Relaxed structures: GeSiP2

Biaxial strain was applied to GeSiP2 in the (010) plane. Positive strain is tensile. Indices refer to the conventional cell of the ordered crystal (Cm). On the tetragonal axes of the simpler crystal in which Si and Ge aren't told apart, (010) is of the type {100}. The atoms and the rest of the lattice relaxed, so that the only stress is the imposed one.

GeSiP2 (Cm), +1.5% biaxial strain in the (010) plane, relaxed in PBEsol (VASP):
{"group": "Cm", "cell": {"a": 6.612, "b": 3.434, "c": 6.633, "beta": 115.7}, "sites": [["Ge", "2a", 0.0027, 0.5, 0.5026], ["P", "2a", 0.2748, 0.5, 0.1962], ["P", "2a", 0.3009, 0, 0.7274], ["Si", "2a", 0.4946, 0.5, 0.0007]]}

GeSiP2 (Cm), +3% biaxial strain in the (010) plane, relaxed in PBEsol (VASP):
{"group": "Cm", "cell": {"a": 6.709, "b": 3.422, "c": 6.731, "beta": 115.7}, "sites": [["Ge", "2a", 0.0034, 0.5, 0.5039], ["P", "2a", 0.2732, 0.5, 0.194], ["P", "2a", 0.3037, 0, 0.7277], ["Si", "2a", 0.4928, 0.5, 0.0013]]}

GeSiP2 (Cm), +4.5% biaxial strain in the (010) plane, relaxed in PBEsol (VASP):
{"group": "Cm", "cell": {"a": 6.807, "b": 3.411, "c": 6.829, "beta": 115.7}, "sites": [["Ge", "2a", 0.0043, 0.5, 0.5056], ["P", "2a", 0.271, 0.5, 0.1911], ["P", "2a", 0.3067, 0, 0.7286], ["Si", "2a", 0.491, 0.5, 0.0017]]}

GeSiP2 (Cm), +4.5% biaxial strain in the (010) plane, other dimensions held, relaxed in PBEsol (VASP):
{"group": "Cm", "cell": {"a": 6.807, "b": 3.453, "c": 6.829, "beta": 115.7}, "sites": [["Ge", "2a", 0.0041, 0.5, 0.5056], ["P", "2a", 0.2714, 0.5, 0.1913], ["P", "2a", 0.3063, 0, 0.7286], ["Si", "2a", 0.4912, 0.5, 0.0014]]}
